Crystal record: Pr5Co2In4 (Pbam)

The starting structure is that of Dy5Ni2In4 (Pbam), with Dy replaced by Pr, and Ni replaced by Co.

Method
VASP relaxed the atoms and the lattice in PBE, with PBE PAW potentials (Co, In_d, Pr_3), a 520 eV cutoff, Gaussian smearing of 0.1 eV and 3×2×7 k-points along the computed cell's own vectors. The spins are collinear and spin–orbit coupling is left out, so no moment has an orbital part. An atom's moment is the part within a sphere round it, so the atoms' moments needn't add up to the cell's.

Computing times, on virtual CPUs of a shared server
Method | k-points | Work | Runs | Total CPU time
PBE (VASP) | 3×2×7 | 1 cell of 22 atoms, relaxed | 5 | 14 h
A total includes any relaxation, mostly from another method's geometry, and further runs for band edges, spin states, other properties or references, whose cells and meshes can differ.

The 4f electrons of Pr are frozen in the core, as in Pr³⁺, so no computed moment includes theirs. By Hund's rules the free ion has 3.2 μB, from spin and orbit together, and a crystal's field can lower that. The PBE formation energy is against the pure elements, each relaxed by the same method, and has no fitted corrections. In a test on known compounds, such values lay typically 0.05 eV per atom from measured enthalpies, and over 0.18 in one case of ten. It doesn't show whether the crystal is stable against other compounds.

Structure
The crystal is orthorhombic (Pbam). Its 22-atom cell in JSON:
{"lattice_angstrom": [[8.2554, 0.0, 0.0], [0.0, 18.514, 0.0], [0.0, 0.0, 3.7481]], "species": ["Co", "Co", "Co", "Co", "In", "In", "In", "In", "In", "In", "In", "In", "Pr", "Pr", "Pr", "Pr", "Pr", "Pr", "Pr", "Pr", "Pr", "Pr"], "fractional": [[0.992, 0.8058, 0.0], [0.508, 0.3058, 0.0], [0.492, 0.6942, 0.0], [0.008, 0.1942, 0.0], [0.7934, 0.072, 0.0], [0.9425, 0.3476, 0.0], [0.0575, 0.6524, 0.0], [0.5575, 0.8476, 0.0], [0.7066, 0.572, 0.0], [0.2066, 0.928, 0.0], [0.2934, 0.428, 0.0], [0.4425, 0.1524, 0.0], [0.3831, 0.5909, 0.5], [0.8831, 0.9091, 0.5], [0.1169, 0.0909, 0.5], [0.7501, 0.7232, 0.5], [0.2501, 0.7768, 0.5], [0.5, 0.0, 0.5], [0.7499, 0.2232, 0.5], [0.2499, 0.2768, 0.5], [0.0, 0.5, 0.5], [0.6169, 0.4091, 0.5]]}

Spin moments in μB, without the 4f electrons of Pr, in the same order of atoms:
PBE: 0.00 0.00 0.00 0.00 0.00 0.00 0.00 0.00 0.00 0.00 0.00 0.00 0.00 0.00 0.00 0.00 0.00 0.00 0.00 0.00 0.00 0.00

Results
Net spin moment of the 22-atom cell, without the 4f electrons of Pr: PBE gives 0.01 μB
Formation energy: PBE gives −0.368 eV/atom
Volume: PBE gives 26.04 Å³ per atom

In PBE the state given has no atom with a moment of 0.1 μB or more, and no gap or one of under 0.1 eV. Its spins started with sizes of 2.5 μB on Co. The crystal was first relaxed from a start with parallel spins, and two other patterns of signs were then tried at that geometry. Both ended with much the same moments as the first. An order that wasn't tried may lie lower. The relaxation kept the symmetry of the atoms and their starting spins. Any distortions of under 0.02 Å were then averaged out.